Relaxed structures: BeSiN2

In BeSiN2, one Si atom in 8 was replaced by Co, Cu or Sn. All runs used one cell of 32 atoms, in which the atoms and the lattice relaxed.

BeSiN2 (Pna21), relaxed in r2SCAN+rVV10:
{"group": "Pna2_1", "cell": {"a": 4.965, "b": 5.734, "c": 4.668}, "sites": [["Be", "4a", 0.083, 0.1252, 0.4997], ["N", "4a", 0.0793, 0.6223, 0.8739], ["N", "4a", 0.0845, 0.1279, 0.879], ["Si", "4a", 0.0852, 0.625, 0.4994]]}

Co substituting for Si in BeSiN2 (Pna21), 1 in 8, spin-polarized, relaxed in r2SCAN:
32
Lattice="-4.9952 0.0039 -4.6901 5.0004 0.002 -4.6958 -0.0016 -5.7681 4.6965" pbc="T T T"
Be -0.411 -0.701 -7.024
N -0.384 -3.593 -5.267
N 2.084 -2.141 -5.245
N -0.408 -0.725 -5.242
Be 0.421 -5.039 -4.69
Si 0.429 -2.158 -4.694
Si -2.058 -0.713 -4.694
Si 2.912 -0.704 -4.697
N 0.431 -5.027 -2.919
N -2.081 -3.618 -2.917
N 2.933 -3.633 -2.915
N 0.396 -2.181 -2.934
N -2.11 -0.701 -2.944
N 2.9 -0.691 -2.944
N -4.6 -2.168 -2.829
Si -0.43 -3.609 -2.366
Be 2.104 -2.163 -2.365
Be -0.419 -0.711 -2.362
Si -2.925 -5.039 -2.346
Si 2.073 -5.046 -2.347
Be -2.9 -2.155 -2.332
N -2.902 -5.074 -0.593
N 2.082 -5.055 -0.594
N -0.458 -3.673 -0.623
N 2.187 -2.155 -0.613
N -0.475 -0.649 -0.61
Be 0.416 -5.046 0.006
Be -2.098 -3.613 0.005
Be 2.923 -3.616 -0.001
Co 0.431 -2.166 -0.001
N 0.426 -5.018 1.78
Si -0.429 -3.614 2.366

Cu substituting for Si in BeSiN2 (Pna21), 1 in 8, spin-polarized, relaxed in r2SCAN:
32
Lattice="-4.9951 0.0002 -4.6939 4.9983 -0.0023 -4.6973 -0.0001 -5.7618 4.6944" pbc="T T T"
Be -0.414 -0.711 -7.04
N -0.386 -3.594 -5.277
N 2.079 -2.147 -5.247
N -0.41 -0.734 -5.248
Be 0.421 -5.046 -4.693
Si 0.429 -2.164 -4.697
Si -2.06 -0.713 -4.695
Si 2.908 -0.714 -4.697
N 0.429 -5.025 -2.927
N -2.08 -3.62 -2.925
N 2.928 -3.633 -2.92
N 0.395 -2.181 -2.935
N -2.111 -0.702 -2.948
N 2.894 -0.695 -2.948
N -4.596 -2.16 -2.796
Si -2.923 -5.04 -2.354
Si 2.07 -5.045 -2.355
Si -0.431 -3.61 -2.367
Be 2.099 -2.165 -2.362
Be -0.42 -0.716 -2.36
Be -2.907 -2.159 -2.344
N -2.898 -5.069 -0.6
N 2.086 -5.056 -0.601
N -0.473 -3.698 -0.625
N 2.223 -2.167 -0.627
N -0.485 -0.621 -0.627
Be 0.417 -5.035 0.005
Be -2.09 -3.604 0.006
Be 2.915 -3.617 0.001
Cu 0.44 -2.151 -0.006
N 0.429 -5.016 1.775
Si -0.43 -3.613 2.356

Cu substituting for Si in BeSiN2 (Pna21), 1 in 8, spin-polarized, relaxed in PBEsol:
32
Lattice="-4.9951 0.0005 -4.6928 4.9974 -0.002 -4.6953 0.0003 -5.7577 4.6931" pbc="T T T"
Be -0.415 -0.708 -7.037
N -0.393 -3.598 -5.271
N 2.085 -2.152 -5.253
N -0.407 -0.726 -5.253
Be 0.421 -5.044 -4.689
Si 0.43 -2.162 -4.7
Si -2.062 -0.715 -4.694
Si 2.915 -0.716 -4.696
N 0.423 -5.026 -2.93
N -2.084 -3.61 -2.929
N 2.921 -3.623 -2.925
N 0.4 -2.173 -2.934
N -2.105 -0.708 -2.941
N 2.899 -0.701 -2.94
N -4.59 -2.153 -2.791
Si -2.924 -5.035 -2.353
Si 2.068 -5.042 -2.354
Si -0.432 -3.604 -2.363
Be 2.096 -2.164 -2.36
Be -0.418 -0.715 -2.36
Be -2.905 -2.157 -2.344
N -2.903 -5.058 -0.594
N 2.082 -5.048 -0.594
N -0.475 -3.695 -0.617
N 2.219 -2.172 -0.629
N -0.475 -0.621 -0.631
Be 0.417 -5.029 0.007
Be -2.089 -3.601 0.007
Be 2.912 -3.614 0.002
Cu 0.442 -2.148 -0.001
N 0.424 -5.02 1.768
Si -0.432 -3.609 2.351

Cu substituting for Si in BeSiN2 (Pna21), 1 in 8, spin-polarized, relaxed in r2SCAN+rVV10:
32
Lattice="-4.9888 0.0003 -4.6881 4.992 -0.0024 -4.6915 -0.0001 -5.7536 4.6885" pbc="T T T"
Be -0.414 -0.71 -7.031
N -0.386 -3.59 -5.27
N 2.078 -2.145 -5.242
N -0.408 -0.731 -5.243
Be 0.42 -5.039 -4.687
Si 0.429 -2.161 -4.691
Si -2.057 -0.712 -4.689
Si 2.906 -0.714 -4.691
N 0.427 -5.019 -2.924
N -2.078 -3.614 -2.922
N 2.923 -3.626 -2.918
N 0.395 -2.177 -2.931
N -2.107 -0.702 -2.943
N 2.892 -0.696 -2.943
N -4.589 -2.156 -2.793
Si -2.92 -5.033 -2.35
Si 2.067 -5.038 -2.352
Si -0.431 -3.604 -2.364
Be 2.096 -2.162 -2.359
Be -0.419 -0.715 -2.357
Be -2.903 -2.156 -2.341
N -2.896 -5.061 -0.598
N 2.083 -5.048 -0.599
N -0.473 -3.693 -0.623
N 2.22 -2.166 -0.627
N -0.482 -0.62 -0.626
Be 0.417 -5.028 0.006
Be -2.088 -3.599 0.007
Be 2.911 -3.612 0.001
Cu 0.44 -2.148 -0.006
N 0.427 -5.011 1.771
Si -0.43 -3.607 2.352

Cu substituting for Si in BeSiN2 (Pna21), 1 in 8, spin-polarized, relaxed in HSE06:
32
Lattice="-4.9873 0.0003 -4.6817 4.9909 -0.0027 -4.6856 -0.0001 -5.7506 4.6822" pbc="T T T"
Be -0.415 -0.708 -7.019
N -0.386 -3.588 -5.262
N 2.077 -2.144 -5.236
N -0.408 -0.73 -5.236
Be 0.422 -5.033 -4.681
Si 0.428 -2.16 -4.687
Si -2.053 -0.707 -4.682
Si 2.903 -0.713 -4.685
N 0.427 -5.017 -2.921
N -2.078 -3.612 -2.918
N 2.922 -3.625 -2.914
N 0.395 -2.176 -2.926
N -2.107 -0.702 -2.938
N 2.89 -0.696 -2.939
N -4.588 -2.154 -2.787
Si -0.431 -3.603 -2.365
Be 2.095 -2.161 -2.361
Be -0.419 -0.714 -2.356
Si -2.92 -5.03 -2.347
Si 2.065 -5.036 -2.349
Be -2.901 -2.155 -2.336
N -2.895 -5.057 -0.596
N 2.083 -5.046 -0.597
N -0.474 -3.694 -0.622
N 2.225 -2.165 -0.628
N -0.482 -0.618 -0.626
Be 0.419 -5.029 0.005
Be -2.09 -3.597 0.007
Be 2.914 -3.613 0.002
Cu 0.441 -2.147 -0.006
N 0.426 -5.009 1.769
Si -0.431 -3.607 2.35

Sn substituting for Si in BeSiN2 (Pna21), 1 in 8, relaxed in r2SCAN:
32
Lattice="-5.0352 0.0004 -4.7233 5.0433 -0.0005 -4.7318 -0.0035 -5.8052 4.7275" pbc="T T T"
Be -0.402 -0.722 -7.034
N -0.368 -3.615 -5.279
N 2.11 -2.148 -5.256
N -0.384 -0.74 -5.257
Be 0.405 -5.055 -4.738
Si 0.446 -2.178 -4.703
Si -2.033 -0.711 -4.736
Si 2.906 -0.668 -4.743
N 0.435 -5.08 -2.963
N -2.114 -3.651 -2.951
N -2.144 -0.704 -2.979
N 2.921 -0.686 -2.985
N 2.976 -3.671 -2.947
N 0.393 -2.216 -2.93
N -4.638 -2.187 -2.729
Si -2.958 -5.08 -2.372
Si 2.082 -5.075 -2.384
Si -0.456 -3.676 -2.412
Be 2.177 -2.182 -2.398
Be -0.453 -0.687 -2.392
Be -2.932 -2.173 -2.301
N -0.523 -3.795 -0.678
N 2.329 -2.167 -0.66
N -0.545 -0.556 -0.657
N -2.939 -5.137 -0.611
N 2.077 -5.063 -0.62
Be 0.398 -5.1 -0.019
Be -2.119 -3.676 -0.016
Be 2.985 -3.629 -0.012
Sn 0.445 -2.176 -0.017
N 0.426 -5.035 1.784
Si -0.432 -3.647 2.427
